Relaxed structures: MgVO3

In MgVO3, one Mg atom in 6 was replaced by Si or Nb. All runs used one cell of 30 atoms, in which the atoms and the lattice relaxed.

Si substituting for Mg in MgVO3 (Cmcm), 1 in 6, spin-polarized, relaxed in PBEsol:
30
Lattice="-5.1068 0 5.1234 2.6946 -5.0055 5.2646 2.6946 5.0055 5.2646" pbc="T T T"
Mg 0.071 0.726 2.616
O -1.337 -0.01 3.936
O 1.455 0.034 3.956
O 0.095 -2.591 5.284
Mg 0.095 -0.689 5.284
V -2.528 0.676 5.286
Mg 2.669 4.227 5.288
O -3.758 -0.196 6.432
O -1.264 0.034 6.612
O 1.528 -0.01 6.632
O -2.458 -2.653 7.846
V -2.458 -0.805 7.846
O 2.842 -2.316 7.901
V 2.789 -0.668 7.93
O 0.043 2.69 7.932
V 0.096 4.338 7.903
Mg 0.12 0.726 7.953
O -1.222 -4.803 9.049
O 4.145 0.118 9.142
O -1.158 -0.196 9.26
O 1.579 0 9.257
O -2.405 2.329 10.277
V -2.388 0.676 10.406
Mg 0.216 -0.778 10.545
V 2.79 0.752 10.549
O 0.183 -2.676 10.68
O 4.001 0 11.84
O -1 0.202 11.907
O 1.435 0.118 11.956
Si 0.237 0.745 13.111

Nb substituting for Mg in MgVO3 (Cmcm), 1 in 6, spin-polarized, relaxed in PBEsol:
30
Lattice="-5.2623 0 5.2471 2.6484 -5.0936 5.2644 2.6484 5.0936 5.2644" pbc="T T T"
Mg -0.001 0.753 2.694
O -3.899 -0.025 3.964
O -1.399 -0.038 3.992
O 1.366 0.065 4.048
O 0.012 -2.71 5.326
Mg 0.012 -0.763 5.326
V -2.613 0.715 5.319
V 2.636 0.715 5.333
O 2.644 2.374 5.372
Mg 2.652 4.303 5.375
O -3.899 0.032 6.578
O -1.342 0.065 6.604
O 1.423 -0.038 6.66
O -2.619 -2.413 7.95
V -2.619 -0.606 7.95
O 0.064 2.698 7.941
V 0.048 4.349 7.947
O 2.607 -2.395 7.976
V 2.624 -0.745 7.969
Mg 0.024 0.753 7.958
O -1.34 0.032 9.321
O 1.427 -0.014 9.287
O 3.931 -0.015 9.258
O 0.028 -2.719 10.544
Mg 0.02 -0.791 10.541
V 2.66 0.718 10.59
O -1.34 -0.025 11.935
O 1.389 -0.015 11.923
O 3.893 -0.014 11.894
Nb 0.029 0.847 13.214
